Computed properties of PdNi3Ti2Si2 (Pmm2)

This crystal was modelled from PdNi3Ge2Si2 (Pm; itself made from NiGe by substitution) by replacing Ge by Ti.

Method
VASP relaxed the cell in PBEsol, with PBE PAW potentials (Si, Ti_sv, Ni, Pd), a 500 eV cutoff, Gaussian smearing of 0.1 eV. A copy was also relaxed with the machine-learned potential PET-OMat-S.

Computing times, on virtual CPUs of a shared server
Method | k-points | One run
PBEsol (VASP) | 7×11×6 | 3 min on 2 CPUs
SCAN (VASP) | 7×11×6 | 5.2 min on 8 CPUs
PET-OMat-S | n/a | under 1 s on 1 CPU
One run is the wall time to compute the 8-atom cell from scratch, at fixed geometry with those k-points, plus any analysis of its bands, orbitals and charges, which differs between methods.

An atom moved by 0.8 Å as the cell relaxed, so its bonds may not be those that it was built with. The cell's proportions changed by 81% as it relaxed. The density of states is a broadened average over interpolated bands, and can be 20% or more from the value at the Fermi level itself. The properties listed below are for a state with no moment on Ni.

Properties
Formation energy (eV/atom): PBEsol gives −0.665, PET-OMat-S gives −0.601
Volume per atom (Å³): PBEsol gives 12.43, PET-OMat-S gives 12.87
Bulk modulus (GPa): PET-OMat-S gives 166
Density of states at E_F (states/eV per atom): PBEsol gives 0.55

It has no band gap in PBEsol, and the states at the Fermi level are mainly Ni d and Ti d.

Stability
At 0 K, PET-OMat-S finds no imaginary vibration in a supercell of 64 atoms.

Structure
The crystal is orthorhombic, Pmm2 (No. 25), with a = 3.910 Å, b = 3.924 Å, c = 6.482 Å. Its sites are Si 1a (0, 0, 0.734), 1d (1/2, 1/2, 0.267); Ni 1b (0, 1/2, 0.501), 1c (1/2, 0, 0.499), 1c (1/2, 0, 0.994); Ti 1a (0, 0, 0.264), 1d (1/2, 1/2, 0.737); Pd 1b (0, 1/2, 0.003).